Orthorhombic Ge4S3Se from first principles

Ge4S3Se was derived from Pb4S3Se (Pmm2; itself made from PbS by substitution) by replacing Pb by Ge.

The geometry is from r2SCAN (VASP, 500 eV cutoff) under symmetry constraints. Values from PBEsol (GPAW) and the machine-learned potential PET-MAD-S 1.6 follow a separate relaxation.

Computing times, on virtual CPUs of a shared Intel Xeon server
Method | k-points | One run
r2SCAN (VASP) | 8×6×4 | not given
r2SCAN (GPAW) | 8×6×4 | 3.2 min on 4 CPUs
PBEsol (GPAW) | 8×6×4 | 3 min on 2 CPUs
PET-MAD-S 1.6 | n/a | under 1 s on 1 CPU
One run is the wall time to compute the 8-atom cell from scratch, at fixed geometry with those k-points, plus any analysis of its bands, orbitals and charges, which differs between methods.

A machine-learned potential finds that this structure, once disturbed, distorts and gains at least 47 meV per atom. The formation energy's elemental references include the S8 molecule.

The crystal is orthorhombic (Pmmm). Its primitive cell in POSCAR format:
Ge4S3Se
1.0
3.8511 0 0
0 5.4505 0
0 0 7.7051
S Se Ge
3 1 4
Direct
0.5 0 0.375
0 0.5 0.1265
0 0.5 0.6235
0.5 0 0.875
0 0 0.1334
0.5 0.5 0.375
0 0 0.6166
0.5 0.5 0.875

Property | r2SCAN | PBEsol | PET-MAD-S 1.6
Formation energy (eV/atom) | −0.137 | −0.280 | −0.156
Volume per atom (Å³) | 20.22 | 19.58 | 20.55

It has no band gap in r2SCAN.

At 0 K, PET-MAD-S 1.6 finds it unstable, with imaginary vibration at the zone centre (down to 151i cm⁻¹).